Relaxed structures: BaCo2Bi2O

Biaxial strain was applied to BaCo2Bi2O in the (001) plane. Positive strain is tensile. Indices refer to the conventional cell of the ordered crystal (P4/mmm). The atoms and the rest of the lattice relaxed, so that the only stress is the imposed one.

BaCo2Bi2O (P4/mmm), spin-polarized, relaxed in PBE (Quantum ESPRESSO):
{"group": "P4/mmm", "cell": {"a": 3.835, "c": 9.234}, "sites": [["Ba", "1a", 0, 0, 0], ["Bi", "2h", 0.5, 0.5, 0.2707], ["Co", "2e", 0, 0.5, 0.5], ["O", "1b", 0, 0, 0.5]]}

BaCo2Bi2O (P4/mmm), -0.75% biaxial strain in the (001) plane, spin-polarized, relaxed in PBE (Quantum ESPRESSO):
{"group": "P4/mmm", "cell": {"a": 3.806, "c": 9.329}, "sites": [["Ba", "1a", 0, 0, 0], ["Bi", "2h", 0.5, 0.5, 0.2707], ["Co", "2e", 0, 0.5, 0.5], ["O", "1b", 0, 0, 0.5]]}

BaCo2Bi2O (P4/mmm), -1.5% biaxial strain in the (001) plane, spin-polarized, relaxed in PBE (Quantum ESPRESSO):
{"group": "P4/mmm", "cell": {"a": 3.777, "c": 9.427}, "sites": [["Ba", "1a", 0, 0, 0], ["Bi", "2h", 0.5, 0.5, 0.2706], ["Co", "2e", 0, 0.5, 0.5], ["O", "1b", 0, 0, 0.5]]}

BaCo2Bi2O (P4/mmm), -2.25% biaxial strain in the (001) plane, spin-polarized, relaxed in PBE (Quantum ESPRESSO) (doubtful):
{"group": "P4/mmm", "cell": {"a": 3.748, "c": 9.528}, "sites": [["Ba", "1a", 0, 0, 0], ["Bi", "2h", 0.5, 0.5, 0.2703], ["Co", "2e", 0, 0.5, 0.5], ["O", "1b", 0, 0, 0.5]]}

BaCo2Bi2O (P4/mmm), -2.25% biaxial strain in the (001) plane, other dimensions held, spin-polarized, relaxed in PBE (Quantum ESPRESSO):
{"group": "P4/mmm", "cell": {"a": 3.748, "c": 9.235}, "sites": [["Ba", "1a", 0, 0, 0], ["Bi", "2h", 0.5, 0.5, 0.2688], ["Co", "2e", 0, 0.5, 0.5], ["O", "1b", 0, 0, 0.5]]}
